Relaxed structures: MoO3

The amount of Ag in MoO3 was varied, by putting it in place of one Mo atom in cells of 32 and 16 atoms. In each cell the atoms and the lattice relaxed.

MoO3 (Pnma), relaxed in BEEF-vdW (VASP) (doubtful: it relaxed to a cell whose proportions differ from the given one's by over 8%):
{"group": "Pnma", "cell": {"a": 15.381, "b": 3.685, "c": 4.019}, "sites": [["Mo", "4c", 0.0981, 0.25, 0.0814], ["O", "4c", 0.0617, 0.75, 0.9986], ["O", "4c", 0.0851, 0.25, 0.5123], ["O", "4c", 0.2066, 0.25, 0.0344]]}

Ag substituting for Mo in MoO3 (Pnma), 12.5% Ag, spin-polarized, relaxed in r2SCAN+rVV10 (our DFT code):
32
Lattice="0.0104 3.7203 3.9121 0.0104 -3.7203 3.9121 13.7551 0 0.0551" pbc="T T T"
Mo 8.297 0.93 1.706
O 12.548 -0.943 1.902
O 7.784 -0.931 1.99
O 5.951 0.93 2.002
O 9.945 0.93 1.978
O 3.792 -0.976 2.143
O 1.113 0.93 2.118
Mo 5.455 -0.935 2.313
Mo 12.327 -0.924 3.631
Mo 12.327 2.784 3.631
O 10.682 -1.163 3.811
O 0.859 -0.707 3.841
O 0.859 2.567 3.841
O 10.682 3.023 3.811
O 8.16 -2.79 3.879
O 8.005 0.93 3.876
O 12.532 0.93 3.926
O 12.988 -2.79 3.954
O 5.679 -0.931 4.04
O 3.307 0.93 4.013
O 5.679 2.791 4.04
Ag 1.309 -2.79 4.064
O 3.21 -2.79 4.182
Mo 1.64 0.93 4.23
Mo 8.309 0.93 5.591
O 9.975 0.93 5.65
O 12.558 -0.917 5.814
O 7.794 -0.929 5.902
O 5.983 0.93 5.939
O 1.399 0.93 5.972
O 3.802 -0.884 6.055
Mo 5.465 -0.926 6.225

Ag substituting for Mo in MoO3 (Pnma), 12.5% Ag, spin-polarized, relaxed in rVV10 (our DFT code) (doubtful):
32
Lattice="0.0175 3.7578 3.9413 0.0175 -3.7578 3.9413 14.1332 0 0.0793" pbc="T T T"
Mo 8.539 0.939 1.745
O 12.898 -0.991 1.923
O 8.01 -0.939 2.02
O 6.105 0.939 2.021
O 10.209 0.939 2.013
O 3.926 -1.02 2.174
O 1.043 0.939 2.229
Mo 5.612 -0.947 2.33
Mo 12.666 -0.939 3.675
Mo 12.666 2.818 3.675
O 11.002 -1.21 3.848
O 0.897 -0.706 3.823
O 0.897 2.584 3.823
O 11.002 3.089 3.848
O 8.404 -2.818 3.923
O 8.221 0.939 3.917
O 12.813 0.939 3.926
O 13.355 -2.818 4.031
O 3.417 0.939 3.99
O 5.85 -0.935 4.081
O 5.85 2.814 4.081
Ag 1.325 -2.818 4.172
O 3.25 -2.818 4.305
Mo 1.734 0.939 4.254
Mo 8.55 0.939 5.653
O 10.239 0.939 5.687
O 12.915 -0.888 5.865
O 8.028 -0.94 5.961
O 1.521 0.939 6.012
O 6.175 0.939 5.998
O 3.943 -0.859 6.115
Mo 5.629 -0.932 6.272

Ag substituting for Mo in MoO3 (Pnma), 25% Ag, spin-polarized, relaxed in r2SCAN+rVV10 (our DFT code):
16
Lattice="-0.1673 3.6582 -0.0033 0.0443 -0.0037 3.871 14.5243 -0.7499 0.1994" pbc="T T T"
O 6.009 2.027 0.23
Ag 1.719 1.633 0.294
O 2.908 0.094 0.36
Mo 8.825 0.319 1.775
O 10.479 0.395 1.898
O 13.013 2.35 1.951
O 6.421 0.209 2.074
O 8.174 2.122 2.069
O 1.245 1.613 2.206
O 4.154 1.937 2.223
Mo 5.823 2.015 2.37
Mo 12.757 2.335 3.697
O 0.608 3.168 3.734
O 11.086 2.252 3.832
O 8.594 0.305 3.916
O 13.276 0.522 3.982

Ag substituting for Mo in MoO3 (Pnma), 25% Ag, spin-polarized, relaxed in rVV10 (our DFT code):
16
Lattice="-0.1595 3.7006 -0.0041 0.0538 -0.0041 3.9165 14.8095 -0.7147 0.2342" pbc="T T T"
Ag 1.8 1.656 0.316
O 6.115 2.085 0.254
O 3.027 0.106 0.379
Mo 8.996 0.351 1.821
O 10.674 0.424 1.937
O 13.285 2.398 1.978
O 6.531 0.245 2.123
O 8.342 2.177 2.114
O 1.271 1.64 2.25
O 4.236 1.999 2.281
Mo 5.927 2.073 2.418
Mo 13.035 2.383 3.749
O 0.629 3.186 3.769
O 11.34 2.304 3.89
O 8.768 0.337 3.985
O 13.542 0.548 4.032

Ag substituting for Mo in MoO3 (Pnma), 25% Ag, spin-polarized, relaxed in BEEF-vdW (VASP):
16
Lattice="-0.1651 3.6744 -0.0062 0.0462 -0.0067 3.9731 16.1336 -0.671 0.1939" pbc="T T T"
O 6.687 2.076 0.195
Ag 1.923 1.649 0.304
O 3.167 0.111 0.374
Mo 9.637 0.362 1.793
O 11.304 0.436 1.937
O 14.525 2.423 2.024
O 7.134 0.249 2.114
O 8.976 2.173 2.113
O 1.444 1.674 2.273
O 4.834 1.986 2.278
Mo 6.51 2.062 2.436
Mo 14.271 2.405 3.769
O 0.719 3.162 3.834
O 12.593 2.327 3.908
O 9.437 0.347 4.033
O 14.821 0.588 4.084
